Ba2ZnMg (Imm2)

Ba2ZnMg was built from Ba2ZnAl (Imm2) by replacing Al by Mg.

How was it computed?
r2SCAN: meta-GGA DFT (our DFT code), gave the structure
HSE06: hybrid DFT (our DFT code), relaxed for itself
PBEsol: plane-wave DFT (our DFT code), relaxed for itself
PET-OMat-S: machine-learned potential, relaxed for itself

Computing times, on virtual CPUs of a shared AMD EPYC server
Method | k-points | One run
r2SCAN (our DFT code) | 10×10×10 | 2.3 min on 1 CPU
PBEsol (our DFT code) | 10×10×10 | 74 s on 1 CPU
r2SCAN+SOC (our DFT code) | 10×10×10 | 2.2 min on 2 CPUs
HSE12s+SOC (our DFT code) | 8×8×8 | 3.3 min on 16 CPUs
HSE06 (our DFT code) | 8×8×8 | 2.5 min on 8 CPUs
PET-OMat-S | n/a | under 1 s on 1 CPU
One run is the wall time to compute the 4-atom cell from scratch, at fixed geometry with those k-points, plus any analysis of its bands, orbitals and charges, which differs between methods.

The Fermi velocity is from interpolated bands, which at times puts it 10 to 20% too low. HSE06 tends to make a metal's bands too wide and its moments too large, so a GGA is often nearer to measurement. The density of states is a broadened average over interpolated bands, and can be 20% or more from the value at the Fermi level itself.

Where are the atoms?
The crystal is orthorhombic (Imm2). Its primitive cell in extended XYZ format, in Å:
4
Lattice="0 0 4.0137 -6.0126 0 0 3.0063 -6.02 -2.0068" pbc="T T T"
Mg -3.006 -2.639 0
Zn -3.006 -0.711 2.007
Ba 0 -0.102 0
Ba 0 -3.893 2.007

What does the calculation predict?
Property | r2SCAN | HSE06 | PBEsol | PET-OMat-S
Formation energy (eV/atom) | −0.081 | −0.061 | −0.072 | −0.071
Volume per atom (Å³) | 36.32 | 37.44 | 34.08 | 36.59
Bulk modulus (GPa) | n/a | n/a | n/a | 17
Density of states at E_F (states/eV per atom) | 0.95 | 0.89 | 1.01 | n/a
Mean Fermi velocity (10⁵ m/s) | 3.6 | 3.6 | 3.3 | n/a

It has no band gap in r2SCAN, and the states at the Fermi level are mainly Ba d and Ba s. It has none in HSE12s+SOC or HSE06 either. Local-orbital LDA in the program SIESTA disagrees on the volume per atom, giving 31.26 Å³.

What is known of its stability?
At 0 K, PET-OMat-S finds no imaginary vibration in a supercell of 64 atoms.